Crystal record: Tl3BiF6 (Fm-3m)

Tl3BiF6 was derived from Tl3TiF6 (Fm-3m) by replacing Ti by Ru, then replacing Ru by Bi.

Method
GPAW relaxed the cell in PBE, with GPAW's PBE PAW data sets, plane waves to 600 eV, Gaussian smearing of 0.1 eV. A copy was also relaxed with the machine-learned potential SevenNet-l3i5.

Computing times, on virtual CPUs of a shared server
Method | k-points | One run
PBE (GPAW) | 6×6×6 | 3 min on 2 CPUs
SevenNet-l3i5 | n/a | under 1 s on 1 CPU
One run is the wall time to compute the 10-atom cell from scratch, at fixed geometry with those k-points, plus any analysis of its bands, orbitals and charges, which differs between methods.

A machine-learned potential finds that this structure, once disturbed, distorts and gains at least 67 meV per atom. Spin-orbit coupling is left out of the properties listed below, though the crystal holds Bi and Tl.

Structure
data_Tl3BiF6
_symmetry_space_group_name_H-M 'Fm-3m'
_symmetry_Int_Tables_number 225
_cell_length_a 9.811
_cell_length_b 9.811
_cell_length_c 9.811
_cell_angle_alpha 90
_cell_angle_beta 90
_cell_angle_gamma 90
loop_
_atom_site_label
_atom_site_fract_x
_atom_site_fract_y
_atom_site_fract_z
F1 0 0 0.2311
Bi1 0 0 0
Tl1 0 0 0.5
Tl2 0.25 0.25 0.25

Bi has 6 F at 2.27 Å.

Stability
At 0 K, SevenNet-l3i5 finds it unstable, with imaginary vibration at the zone centre (down to 96i cm⁻¹).

Properties
Property | Method and value
Band gap (eV) | PBE gives 1.76
Formation energy (eV/atom) | PBE gives −1.944, SevenNet-l3i5 gives −2.018
Volume per atom (Å³) | PBE gives 23.61, SevenNet-l3i5 gives 23.46
Harmonic-mean electron mass (m_e) | PBE gives 0.832
Harmonic-mean hole mass (m_e) | PBE gives 0.39

In PBE the gap is indirect; the valence edge is mainly F p and Tl s.